Relaxed structures: Cd4STe2Se

The amount of Ag in Cd4STe2Se was varied, by putting it in place of one Cd atom (next to 2 Se and 2 Te) in cells of 32, 16 and 8 atoms. In each cell the atoms and the lattice relaxed.

Cd4STe2Se (Pmm2), relaxed in revPBE (GPAW):
{"group": "Pmm2", "cell": {"a": 4.524, "b": 9.054, "c": 6.373}, "sites": [["Cd", "1c", 0.5, 0, 0.5129], ["Cd", "1d", 0.5, 0.5, 0.5309], ["Cd", "2g", 0, 0.2585, 0.9778], ["S", "1b", 0, 0.5, 0.7489], ["Se", "1a", 0, 0, 0.7516], ["Te", "2h", 0.5, 0.2543, 0.2501]]}

Cd4STe2Se (Pmm2), relaxed in MS2 (GPAW):
{"group": "Pmm2", "cell": {"a": 4.423, "b": 8.853, "c": 6.211}, "sites": [["Cd", "1c", 0.5, 0, 0.5118], ["Cd", "1d", 0.5, 0.5, 0.5311], ["Cd", "2g", 0, 0.2575, 0.9783], ["S", "1b", 0, 0.5, 0.7489], ["Se", "1a", 0, 0, 0.7513], ["Te", "2h", 0.5, 0.2545, 0.2501]]}

Ag substituting for Cd (next to 2 Se and 2 Te) in Cd4STe2Se (Pmm2), 6.25% Ag, relaxed in LDA (VASP):
{"group": "Fmm2", "cell": {"a": 17.343, "b": 17.385, "c": 12.298}, "sites": [["Ag", "4a", 0, 0, 0.8625], ["Cd", "4a", 0, 0, 0.3693], ["Cd", "8b", 0.25, 0.25, 0.3578], ["Cd", "8c", 0, 0.2495, 0.8668], ["Cd", "8d", 0.2473, 0, 0.8603], ["Cd", "16e", 0.1275, 0.1256, 0.638], ["Cd", "16e", 0.1297, 0.1229, 0.1361], ["S", "16e", 0.2495, 0.1246, 0.7511], ["Se", "8c", 0, 0.124, 0.7511], ["Se", "8c", 0, 0.1246, 0.2492], ["Te", "8d", 0.1218, 0, 0.9968], ["Te", "8d", 0.1282, 0, 0.5011], ["Te", "16e", 0.1272, 0.2493, 0.0003]]}

Ag substituting for Cd (next to 2 Se and 2 Te) in Cd4STe2Se (Pmm2), 6.25% Ag, relaxed in PBE (SIESTA):
{"group": "Fmm2", "cell": {"a": 17.864, "b": 17.942, "c": 12.715}, "sites": [["Ag", "4a", 0, 0, 0.8595], ["Cd", "4a", 0, 0, 0.3691], ["Cd", "8b", 0.25, 0.25, 0.3587], ["Cd", "8c", 0, 0.2497, 0.3661], ["Cd", "8d", 0.2471, 0, 0.8612], ["Cd", "16e", 0.1283, 0.1261, 0.6376], ["Cd", "16e", 0.1304, 0.1229, 0.1365], ["S", "16e", 0.2494, 0.1247, 0.7518], ["Se", "8c", 0, 0.1241, 0.2488], ["Se", "8c", 0, 0.126, 0.7493], ["Te", "8d", 0.1217, 0, 0.9979], ["Te", "8d", 0.1282, 0, 0.5016], ["Te", "16e", 0.1269, 0.249, 0.0002]]}

Ag substituting for Cd (next to 2 Se and 2 Te) in Cd4STe2Se (Pmm2), 12.5% Ag, relaxed in LDA (VASP):
16
Lattice="-4.3188 0 -6.2996 4.3188 0 -6.2996 0 -8.4407 0" pbc="T T T"
Cd -2.159 0 -9.319
Ag 2.159 0 -9.339
Cd -2.159 -4.22 -9.237
Cd 2.159 -4.22 -9.212
S -0.006 -4.22 -7.891
Se 0.029 0 -7.91
Cd -0.022 -6.289 -6.443
Cd -0.022 -2.152 -6.443
Te 2.159 -6.298 -4.752
Te 2.159 -2.142 -4.752
Te -2.159 -6.342 -4.703
Te -2.159 -2.099 -4.703
S 0.006 -4.22 -1.592
Se -0.029 0 -1.61
Cd 0.022 -6.289 -0.144
Cd 0.022 -2.152 -0.144

Ag substituting for Cd (next to 2 Se and 2 Te) in Cd4STe2Se (Pmm2), 12.5% Ag, relaxed in PBE (SIESTA):
16
Lattice="-4.4592 0 -6.549 4.4592 0 -6.549 0 -8.6651 0" pbc="T T T"
Cd -2.23 0 -9.672
Ag 2.23 0 -9.71
Cd -2.23 -4.333 -9.607
Cd 2.23 -4.333 -9.557
S -0.008 -4.333 -8.207
Se 0.014 0 -8.211
Cd -0.022 -6.451 -6.7
Cd -0.022 -2.214 -6.7
Te -2.23 -6.487 -4.907
Te 2.23 -6.469 -4.944
Te -2.23 -2.178 -4.907
Te 2.23 -2.196 -4.944
S 0.008 -4.333 -1.658
Se -0.014 0 -1.662
Cd 0.022 -6.451 -0.151
Cd 0.022 -2.214 -0.151

Ag substituting for Cd (next to 2 Se and 2 Te) in Cd4STe2Se (Pmm2), 25% Ag, relaxed in LDA (VASP):
8
Lattice="-4.294 0 0 0 0 -6.4691 0 -8.0912 0" pbc="T T T"
Te -2.147 -6.088 -4.863
Te -2.147 -2.003 -4.863
Ag -2.147 0 -3.073
Cd -2.147 -4.046 -2.976
Se 0 0 -1.713
S 0 -4.046 -1.648
Cd 0 -6.055 -0.135
Cd 0 -2.036 -0.135

Ag substituting for Cd (next to 2 Se and 2 Te) in Cd4STe2Se (Pmm2), 25% Ag, relaxed in revPBE (GPAW):
8
Lattice="-4.4654 0 0 0 0 -6.6773 0 -8.4731 0" pbc="T T T"
Te -2.233 -6.357 -5.024
Te -2.233 -2.116 -5.024
Ag -2.233 0 -3.196
Cd -2.233 -4.237 -3.075
S 0 -4.237 -1.691
Se 0 0 -1.734
Cd 0 -6.341 -0.144
Cd 0 -2.132 -0.144

Ag substituting for Cd (next to 2 Se and 2 Te) in Cd4STe2Se (Pmm2), 25% Ag, relaxed in MS2 (GPAW):
8
Lattice="-4.3554 0 0 0 0 -6.5555 0 -8.1938 0" pbc="T T T"
Te -2.178 -6.158 -4.931
Te -2.178 -2.036 -4.931
Ag -2.178 0 -3.141
Cd -2.178 -4.097 -3.028
S 0 -4.097 -1.669
Se 0 0 -1.721
Cd 0 -6.136 -0.123
Cd 0 -2.058 -0.123

Ag substituting for Cd (next to 2 Se and 2 Te) in Cd4STe2Se (Pmm2), 25% Ag, relaxed in PBE (SIESTA):
8
Lattice="-4.4394 0 0 0 0 -6.7103 0 -8.3473 0" pbc="T T T"
Te -2.22 -6.264 -5.059
Te -2.22 -2.083 -5.059
Ag -2.22 0 -3.182
Cd -2.22 -4.174 -3.081
S 0 -4.174 -1.714
Se 0 0 -1.744
Cd 0 -6.235 -0.146
Cd 0 -2.112 -0.146
